Relaxed structures: LiMg2

Films of LiMg2 with (10-10) faces were cut to different thicknesses. Each has the bulk's composition, and bare surfaces. Indices refer to the conventional cell of the ordered crystal (R32). On the hexagonal axes of the simpler crystal in which Li and Mg aren't told apart, (10-10) is of the type {11-20}. The in-plane lattice was held at the bulk's, and all atoms relaxed.

LiMg2 (R32), relaxed in PBE (VASP):
{"group": "R32", "cell": {"a": 5.461, "c": 15.095}, "sites": [["Li", "6c", 0, 0, 0.1667], ["Mg", "3b", 0, 0, 0.5], ["Mg", "9d", 0, 0.6697, 0]]}

The (10-10) surface of LiMg2 (R32), 4.7 Å film, relaxed in PBE (VASP):
18
Lattice="5.461 0 0 0 15.0949 0 0 0 16.1821" pbc="T T F"
Mg 0.942 10.37 6.058
Li 2.863 13.086 6.61
Li 2.211 7.443 6.73
Mg 3.584 2.247 6.812
Li 4.989 7.481 6.774
Mg 0.847 3.954 6.987
Mg 0.874 0.703 7.293
Mg 3.643 10.18 7.363
Mg 3.588 5.032 8.091
Mg 0.193 12.579 8.091
Mg 3.643 14.978 8.819
Mg 0.874 9.36 8.889
Mg 0.847 6.11 9.195
Li 4.989 2.582 9.408
Mg 3.584 7.817 9.37
Li 2.211 2.62 9.452
Li 2.863 12.072 9.572
Mg 0.942 14.788 10.124

The (10-10) surface of LiMg2 (R32), 6.3 Å film, relaxed in PBE (VASP):
24
Lattice="5.461 0 0 0 15.0949 0 0 0 17.7585" pbc="T T F"
Li 2.978 7.545 6.443
Li 2.769 12.548 6.432
Mg 0.826 0.077 6.539
Mg 2.732 2.547 6.586
Mg 0.854 5.094 6.615
Mg 0.875 9.918 6.612
Mg 3.603 10.069 8.009
Mg 3.586 15.087 8.003
Li 5.411 2.531 8.091
Mg 3.615 5.035 8.078
Mg 0.028 12.564 8.065
Li 0.028 7.525 8.216
Li 2.758 12.601 9.543
Li 2.681 2.5 9.668
Mg 2.759 7.563 9.693
Mg 0.872 10.057 9.749
Mg 0.884 15.091 9.681
Mg 0.856 5.039 9.755
Mg 3.606 10.209 11.146
Mg 3.585 15.033 11.144
Mg 0.001 2.484 11.172
Mg 3.556 4.954 11.219
Li 0.038 7.578 11.326
Li 0.248 12.582 11.316

The (10-10) surface of LiMg2 (R32), 7.9 Å film, relaxed in PBE (VASP):
30
Lattice="5.461 0 0 0 15.0949 0 0 0 19.335" pbc="T T F"
Li 2.918 7.509 6.435
Li 2.764 12.582 6.406
Mg 0.795 0.181 6.514
Mg 0.866 9.914 6.514
Mg 2.815 2.543 6.553
Mg 0.848 4.973 6.558
Mg 0.047 12.593 7.949
Mg 3.613 10.066 8.003
Mg 3.62 5.029 8.106
Li 0.049 7.504 8.1
Mg 3.577 15.078 8.079
Li 5.425 2.529 8.203
Mg 0.881 10.081 9.642
Li 2.729 12.573 9.582
Mg 0.87 0 9.667
Mg 0.881 5.014 9.693
Mg 2.767 7.547 9.667
Li 2.729 2.522 9.753
Li 5.425 12.566 11.132
Li 0.049 7.591 11.234
Mg 3.62 10.066 11.229
Mg 3.577 0.017 11.256
Mg 3.613 5.029 11.332
Mg 0.047 2.502 11.386
Mg 0.866 5.181 12.821
Mg 0.848 10.122 12.777
Mg 2.815 12.552 12.782
Mg 0.795 14.914 12.821
Li 2.764 2.513 12.929
Li 2.918 7.586 12.9

The (10-10) surface of LiMg2 (R32), 9.5 Å film, relaxed in PBE (VASP):
36
Lattice="5.461 0 0 0 15.0949 0 0 0 20.9114" pbc="T T F"
Li 2.96 7.543 6.39
Li 2.784 12.568 6.464
Mg 0.794 0.128 6.552
Mg 2.769 2.522 6.6
Mg 0.858 5.002 6.569
Mg 0.875 9.945 6.592
Mg 3.608 10.08 8.015
Mg 3.636 5.035 8.053
Li 0.027 7.507 8.128
Mg 0.041 12.595 8.057
Mg 3.568 15.063 8.061
Li 5.414 2.521 8.181
Mg 2.723 7.549 9.573
Li 2.729 12.566 9.644
Mg 0.912 0.016 9.719
Li 2.711 2.53 9.704
Mg 0.911 5.007 9.704
Mg 0.907 10.073 9.729
Mg 3.641 5.056 11.207
Li 5.442 7.534 11.207
Mg 3.642 10.048 11.193
Mg 3.638 15.086 11.182
Mg 5.454 2.515 11.338
Li 5.459 12.592 11.268
Li 2.684 7.542 12.731
Li 2.757 2.556 12.783
Mg 0.905 5.029 12.859
Mg 0.838 10.095 12.85
Mg 2.772 12.563 12.854
Mg 0.878 15.078 12.897
Mg 3.605 0.118 14.319
Mg 3.589 5.062 14.343
Mg 0.038 7.541 14.311
Mg 3.524 9.935 14.359
Li 0.054 12.59 14.448
Li 0.229 2.52 14.521
